Relaxed structures: CuBiO2

In CuBiO2, every Bi atom was replaced by P or As. Each began in the structure of CuBiO2, and the atoms and the lattice relaxed within its symmetry.

CuBiO2 (P4mm), unstable to distortion according to a learned potential, relaxed in PBEsol (VASP):
{"group": "P4mm", "cell": {"a": 4.02, "c": 3.459}, "sites": [["Bi", "1b", 0.5, 0.5, 0.7297], ["Cu", "1a", 0, 0, 0.1513], ["O", "2c", 0, 0.5, 0.0595]]}

CuAsO2 (P4mm), unstable to distortion according to a learned potential, relaxed in PBEsol (VASP):
{"group": "P4mm", "cell": {"a": 3.942, "c": 3.026}, "sites": [["As", "1b", 0.5, 0.5, 0.8173], ["Cu", "1a", 0, 0, 0.1225], ["O", "2c", 0, 0.5, 0.0301]]}
